Relaxed structures: Mg2SSe

The crystal structure of Mg2SSe was changed from R-3m to P-4m2, P3m1 or I-42d. The composition was held, and the atoms and the lattice relaxed within each structure's symmetry.

Mg2SSe (R-3m), relaxed in LDA (GPAW):
{"group": "R-3m", "cell": {"a": 3.719, "c": 18.222}, "sites": [["Mg", "6c", 0, 0, 0.2467], ["S", "3b", 0, 0, 0.5], ["Se", "3a", 0, 0, 0]]}

Mg2SSe (P-4m2), relaxed in r2SCAN (VASP):
{"group": "P-4m2", "cell": {"a": 4.1, "c": 5.787}, "sites": [["Mg", "2g", 0, 0.5, 0.2628], ["S", "1c", 0.5, 0.5, 0.5], ["Se", "1a", 0, 0, 0]]}

Mg2SSe (P-4m2), relaxed in LDA (GPAW):
{"group": "P-4m2", "cell": {"a": 4.054, "c": 5.719}, "sites": [["Mg", "2g", 0, 0.5, 0.263], ["S", "1c", 0.5, 0.5, 0.5], ["Se", "1a", 0, 0, 0]]}

Mg2SSe (P3m1), relaxed in r2SCAN (VASP):
{"group": "P3m1", "cell": {"a": 4.116, "c": 6.63}, "sites": [["Mg", "1a", 0, 0, 0.0002], ["Mg", "1b", "1/3", "2/3", 0.4768], ["S", "1b", "1/3", "2/3", 0.1074], ["Se", "1a", 0, 0, 0.6112]]}

Mg2SSe (P3m1), relaxed in LDA (GPAW):
{"group": "P3m1", "cell": {"a": 4.073, "c": 6.54}, "sites": [["Mg", "1a", 0, 0, 0.0011], ["Mg", "1b", "1/3", "2/3", 0.4769], ["S", "1b", "1/3", "2/3", 0.1063], ["Se", "1a", 0, 0, 0.6113]]}

Mg2SSe (I-42d), relaxed in LDA (GPAW):
{"group": "I-42d", "cell": {"a": 5.733, "c": 11.437}, "sites": [["Mg", "8d", 0.2338, 0.75, 0.625], ["S", "4b", 0, 0, 0.5], ["Se", "4a", 0, 0, 0]]}
